Relaxed structures: Pd3Ni5Si8

A uniaxial stress strained Pd3Ni5Si8 along [001]. Positive strain is tensile. Indices refer to the conventional cell of the ordered crystal (Cm). The atoms and the rest of the lattice relaxed, so that the only stress is the imposed one.

Pd3Ni5Si8 (Cm), -1.5% uniaxial strain along [001], relaxed in PBE (VASP):
{"group": "Cm", "cell": {"a": 10.658, "b": 6.883, "c": 7.809, "beta": 132.15}, "sites": [["Ni", "2a", 0.0244, 0.5, 0.3127], ["Ni", "2a", 0.2192, 0.5, 0.1935], ["Ni", "2a", 0.2212, 0, 0.1961], ["Ni", "4b", 0.2225, 0.2507, 0.6888], ["Pd", "2a", 0.0276, 0, 0.3127], ["Pd", "4b", 0.0361, 0.2435, 0.8136], ["Si", "2a", 0.2461, 0.5, 0.912], ["Si", "2a", 0.2581, 0, 0.9287], ["Si", "2a", 0.3106, 0.5, 0.5663], ["Si", "2a", 0.3262, 0, 0.5808], ["Si", "4b", 0.0056, 0.2609, 0.0855], ["Si", "4b", 0.4191, 0.2449, 0.4107]]}

Pd3Ni5Si8 (Cm), +1.5% uniaxial strain along [001], relaxed in PBE (VASP):
{"group": "Cm", "cell": {"a": 10.841, "b": 6.691, "c": 7.993, "beta": 132.31}, "sites": [["Ni", "2a", 0.0248, 0, 0.8032], ["Ni", "2a", 0.0265, 0.5, 0.8059], ["Ni", "2a", 0.2121, 0, 0.6891], ["Ni", "4b", 0.0323, 0.2486, 0.3098], ["Pd", "2a", 0.2156, 0.5, 0.6884], ["Pd", "4b", 0.2218, 0.2428, 0.1868], ["Si", "2a", 0.2479, 0.5, 0.4252], ["Si", "2a", 0.2485, 0, 0.4418], ["Si", "2a", 0.3264, 0, 0.0663], ["Si", "2a", 0.3307, 0.5, 0.0824], ["Si", "4b", 0.0051, 0.2448, 0.5818], ["Si", "4b", 0.4247, 0.2393, 0.9204]]}

Pd3Ni5Si8 (Cm), +3% uniaxial strain along [001], relaxed in PBE (VASP):
{"group": "Cm", "cell": {"a": 10.98, "b": 6.542, "c": 8.064, "beta": 132.18}, "sites": [["Ni", "2a", 0.0245, 0, 0.8029], ["Ni", "2a", 0.0276, 0.5, 0.8059], ["Ni", "2a", 0.2119, 0, 0.6896], ["Ni", "4b", 0.0315, 0.2475, 0.309], ["Pd", "2a", 0.2161, 0.5, 0.6889], ["Pd", "4b", 0.2216, 0.242, 0.1873], ["Si", "2a", 0.2489, 0.5, 0.4286], ["Si", "2a", 0.2511, 0, 0.4471], ["Si", "2a", 0.3247, 0, 0.0637], ["Si", "2a", 0.3282, 0.5, 0.0787], ["Si", "4b", 0.003, 0.2446, 0.5774], ["Si", "4b", 0.4274, 0.2389, 0.9236]]}

Pd3Ni5Si8 (Cm), +3% uniaxial strain along [001], other dimensions held, relaxed in PBE (VASP):
{"group": "Cm", "cell": {"a": 10.887, "b": 6.799, "c": 7.953, "beta": 131.66}, "sites": [["Ni", "2a", 0.0252, 0, 0.8025], ["Ni", "2a", 0.0254, 0.5, 0.8043], ["Ni", "2a", 0.2136, 0, 0.6913], ["Ni", "4b", 0.0309, 0.2488, 0.3084], ["Pd", "2a", 0.2165, 0.5, 0.69], ["Pd", "4b", 0.221, 0.2435, 0.1869], ["Si", "2a", 0.2477, 0, 0.4402], ["Si", "2a", 0.2486, 0.5, 0.4251], ["Si", "2a", 0.3267, 0, 0.0682], ["Si", "2a", 0.3311, 0.5, 0.0844], ["Si", "4b", 0.0058, 0.2453, 0.5823], ["Si", "4b", 0.4248, 0.24, 0.9194]]}
